Relaxed structures: Hf2ZrC3

One point defect at a time was put into Hf2ZrC3: C vacancy (next to 3 Hf and 3 Zr); Zr vacancy. The perfect cell has 24 atoms. Its lattice was held, and the atoms relaxed.

Hf2ZrC3 (C2/m), relaxed in r2SCAN:
{"group": "C2/m", "cell": {"a": 17.135, "b": 3.298, "c": 5.713, "beta": 109.47}, "sites": [["C", "4i", 0.0824, 0.5, 0.7475], ["C", "4i", 0.0827, 0, 0.2508], ["C", "4i", 0.2495, 0, 0.7457], ["Hf", "2b", 0, 0.5, 0], ["Hf", "2c", 0, 0, 0.5], ["Hf", "4i", 0.1663, 0.5, 0.4994], ["Zr", "4i", 0.1665, 0, 0]]}

Hf2ZrC3 (C2/m), relaxed in PBEsol:
{"group": "C2/m", "cell": {"a": 16.999, "b": 3.273, "c": 5.668, "beta": 109.47}, "sites": [["C", "4i", 0.0825, 0.5, 0.7477], ["C", "4i", 0.0827, 0, 0.2508], ["C", "4i", 0.2495, 0, 0.7461], ["Hf", "2b", 0, 0.5, 0], ["Hf", "2c", 0, 0, 0.5], ["Hf", "4i", 0.1663, 0.5, 0.4994], ["Zr", "4i", 0.1665, 0, 0]]}

A neutral C vacancy (next to 3 Hf and 3 Zr) in Hf2ZrC3 (C2/m), 24-atom cell, relaxed in r2SCAN:
23
Lattice="-1.9039 3.2984 5.3862 1.9039 3.2984 -5.3862 -8.5677 1.6492 -0.0001" pbc="T T T"
C -2.856 3.301 -4.01
C -5.717 4.953 -4.014
Hf -4.804 3.249 -2.743
Hf -7.584 4.938 -2.678
Hf -1.831 4.945 -2.727
C -6.673 3.309 -1.366
C -6.658 6.585 -1.369
C -0.954 3.311 -1.343
Zr -5.697 1.649 0.008
Hf 0.006 1.638 -0.02
Zr -2.815 3.255 0.041
Zr -5.778 4.95 0.034
Hf -0.032 4.957 -0.019
Zr -2.818 6.641 0.044
C -1.925 1.652 1.345
C -1.897 4.943 1.34
C -4.76 3.296 1.376
C -7.596 4.945 1.362
Hf -6.711 3.347 2.646
Hf -0.959 3.31 2.709
Hf -3.822 4.948 2.69
C -2.843 3.287 4.042
C -5.713 4.948 4.019

A neutral C vacancy (next to 3 Hf and 3 Zr) in Hf2ZrC3 (C2/m), 24-atom cell, relaxed in PBEsol:
23
Lattice="-1.8889 3.2727 5.3444 1.8889 3.2727 -5.3444 -8.4994 1.6364 0.0002" pbc="T T T"
C -2.833 3.275 -3.982
C -5.67 4.914 -3.985
Hf -4.762 3.227 -2.717
Hf -7.527 4.901 -2.659
Hf -1.822 4.907 -2.703
C -6.616 3.283 -1.353
C -6.605 6.535 -1.356
C -0.947 3.283 -1.333
Zr -5.653 1.637 0.006
Hf 0.005 1.627 -0.017
Zr -2.796 3.232 0.038
Zr -5.727 4.911 0.033
Hf -0.028 4.916 -0.016
Zr -2.798 6.587 0.041
C -1.908 1.639 1.334
C -1.883 4.904 1.331
C -4.722 3.271 1.363
C -7.538 4.906 1.35
Hf -6.653 3.317 2.629
Hf -0.95 3.282 2.685
Hf -3.789 4.909 2.67
C -2.824 3.262 4.009
C -5.667 4.909 3.99

A neutral Zr vacancy in Hf2ZrC3 (C2/m), 24-atom cell, relaxed in r2SCAN:
23
Lattice="-1.9039 3.2984 5.3862 1.9039 3.2984 -5.3862 -8.5677 1.6492 -0.0001" pbc="T T T"
C -5.757 4.949 -4.051
C -2.937 3.299 -3.963
Hf -4.785 3.304 -2.707
Hf 0.914 3.301 -2.735
Hf -1.9 4.948 -2.686
C -6.679 3.302 -1.354
C -0.958 3.3 -1.359
C -3.858 4.884 -1.433
C -6.642 6.595 -1.349
Zr -5.658 1.623 0.005
Hf -0.032 1.625 0.005
Zr -2.851 3.299 0.001
Zr -5.68 4.971 -0.005
Hf -0.05 4.975 -0.003
C -7.629 4.944 1.344
C -1.846 1.713 1.419
C -4.738 3.297 1.377
C -1.849 4.887 1.414
Hf -6.63 3.296 2.728
Hf -9.501 4.943 2.704
Hf -3.804 4.948 2.7
C -2.763 3.298 3.99
C -5.757 5.008 3.957

A neutral Zr vacancy in Hf2ZrC3 (C2/m), 24-atom cell, relaxed in PBEsol:
23
Lattice="-1.8889 3.2727 5.3444 1.8889 3.2727 -5.3444 -8.4994 1.6364 0.0002" pbc="T T T"
C -5.701 4.91 -4.015
C -2.901 3.272 -3.939
Hf -4.745 3.278 -2.685
Hf 0.911 3.276 -2.707
Hf -1.884 4.909 -2.666
C -3.819 4.853 -1.41
C -6.624 3.275 -1.344
C -0.948 3.273 -1.346
C -6.597 6.544 -1.341
Zr -5.621 1.615 0.005
Hf -0.03 1.616 0.003
Zr -2.83 3.273 0.001
Zr -5.637 4.929 -0.003
Hf -0.044 4.931 -0.004
C -7.567 4.907 1.336
C -1.84 1.692 1.399
C -4.704 3.273 1.363
C -1.844 4.856 1.395
Hf -6.582 3.27 2.7
Hf -9.427 4.904 2.682
Hf -3.773 4.909 2.678
C -5.702 4.963 3.937
C -2.755 3.273 3.964
